Relaxed structures: Ti2VAu

One point defect at a time was put into Ti2VAu: Ti vacancy; V-on-Ti antisite; V vacancy. The perfect cell has 32 atoms. Its lattice was held, and the atoms relaxed.

A neutral Ti vacancy in Ti2VAu (P42/mmc), 32-atom cell, spin-polarized, relaxed in r2SCAN:
{"group": "Imm2", "cell": {"a": 9.966, "b": 10.007, "c": 10.007}, "sites": [["Au", "4c", 0.2477, 0, 0.2468], ["Au", "4c", 0.2494, 0.5, 0.2522], ["Au", "4d", 0, 0.2466, 0.5031], ["Au", "4d", 0, 0.2504, 0.9969], ["Ti", "2a", 0, 0, 0.1085], ["Ti", "2a", 0, 0, 0.3734], ["Ti", "2a", 0, 0, 0.6527], ["Ti", "2b", 0, 0.5, 0.126], ["Ti", "2b", 0, 0.5, 0.3769], ["Ti", "2b", 0, 0.5, 0.6268], ["Ti", "2b", 0, 0.5, 0.8685], ["Ti", "8e", 0.247, 0.1254, 0.5002], ["Ti", "8e", 0.2484, 0.3719, 0.4969], ["V", "8e", 0.1252, 0.2524, 0.7517], ["V", "8e", 0.126, 0.2475, 0.2502]]}

A neutral Ti vacancy in Ti2VAu (P42/mmc), 32-atom cell, spin-polarized, relaxed in PBEsol:
{"group": "Imm2", "cell": {"a": 9.902, "b": 9.926, "c": 9.926}, "sites": [["Au", "4c", 0.248, 0, 0.2477], ["Au", "4c", 0.2499, 0, 0.7521], ["Au", "4d", 0, 0.2476, 0.5021], ["Au", "4d", 0, 0.2512, 0.9978], ["Ti", "2a", 0, 0, 0.1061], ["Ti", "2a", 0, 0, 0.3725], ["Ti", "2a", 0, 0, 0.6514], ["Ti", "2b", 0, 0.5, 0.1284], ["Ti", "2b", 0, 0.5, 0.3758], ["Ti", "2b", 0, 0.5, 0.6258], ["Ti", "2b", 0, 0.5, 0.8707], ["Ti", "8e", 0.2467, 0.1267, 0.5], ["Ti", "8e", 0.2494, 0.3722, 0.4975], ["V", "8e", 0.1245, 0.2523, 0.7515], ["V", "8e", 0.125, 0.2469, 0.2501]]}

A neutral V-on-Ti antisite in Ti2VAu (P42/mmc), 32-atom cell, relaxed in r2SCAN:
{"group": "Imm2", "cell": {"a": 9.966, "b": 10.007, "c": 10.007}, "sites": [["Au", "4c", 0.2496, 0, 0.2489], ["Au", "4c", 0.2496, 0, 0.7502], ["Au", "4d", 0, 0.2494, 0.5011], ["Au", "4d", 0, 0.2499, 0.9997], ["Ti", "2a", 0, 0, 0.1192], ["Ti", "2a", 0, 0, 0.3728], ["Ti", "2a", 0, 0, 0.6334], ["Ti", "2b", 0, 0.5, 0.1267], ["Ti", "2b", 0, 0.5, 0.3741], ["Ti", "2b", 0, 0.5, 0.6266], ["Ti", "2b", 0, 0.5, 0.8725], ["Ti", "8e", 0.2491, 0.1265, 0.9987], ["Ti", "8e", 0.2497, 0.1265, 0.4998], ["V", "2a", 0, 0, 0.8746], ["V", "8e", 0.1247, 0.2483, 0.7511], ["V", "8e", 0.1252, 0.2494, 0.2505]]}

A neutral V-on-Ti antisite in Ti2VAu (P42/mmc), 32-atom cell, relaxed in PBEsol:
{"group": "Imm2", "cell": {"a": 9.902, "b": 9.926, "c": 9.926}, "sites": [["Au", "4c", 0.2496, 0, 0.7502], ["Au", "4c", 0.2497, 0, 0.2489], ["Au", "4d", 0, 0.2496, 0.5011], ["Au", "4d", 0, 0.2499, 0.9996], ["Ti", "2a", 0, 0, 0.1199], ["Ti", "2a", 0, 0, 0.3728], ["Ti", "2a", 0, 0, 0.6329], ["Ti", "2b", 0, 0.5, 0.1267], ["Ti", "2b", 0, 0.5, 0.374], ["Ti", "2b", 0, 0.5, 0.6267], ["Ti", "2b", 0, 0.5, 0.8725], ["Ti", "8e", 0.2489, 0.1265, 0.9988], ["Ti", "8e", 0.2497, 0.1265, 0.4998], ["V", "2a", 0, 0, 0.8743], ["V", "8e", 0.1247, 0.2482, 0.751], ["V", "8e", 0.1251, 0.2495, 0.2505]]}

A neutral V vacancy in Ti2VAu (P42/mmc), 32-atom cell, spin-polarized, relaxed in r2SCAN (doubtful):
{"group": "I-4m2", "cell": {"a": 10.007, "c": 9.966}, "sites": [["Au", "8i", 0, 0.2483, 0.6261], ["Au", "8i", 0, 0.25, 0.1231], ["Ti", "16j", 0.1245, 0.2489, 0.3747], ["Ti", "16j", 0.1248, 0.2519, 0.8762], ["V", "2b", 0, 0, 0.5], ["V", "2c", 0, 0.5, 0.25], ["V", "2d", 0, 0.5, 0.75], ["V", "4e", 0, 0, 0.241], ["V", "4f", 0, 0.5, 0.5018]]}

A neutral V vacancy in Ti2VAu (P42/mmc), 32-atom cell, spin-polarized, relaxed in PBEsol (doubtful):
{"group": "I-4m2", "cell": {"a": 9.926, "c": 9.902}, "sites": [["Au", "8i", 0, 0.2511, 0.1263], ["Au", "8i", 0, 0.2525, 0.6252], ["Ti", "16j", 0.1234, 0.2498, 0.8765], ["Ti", "16j", 0.1253, 0.2477, 0.3759], ["V", "2b", 0, 0, 0.5], ["V", "2c", 0, 0.5, 0.25], ["V", "2d", 0, 0.5, 0.75], ["V", "4e", 0, 0, 0.254], ["V", "4f", 0, 0.5, 0.0002]]}
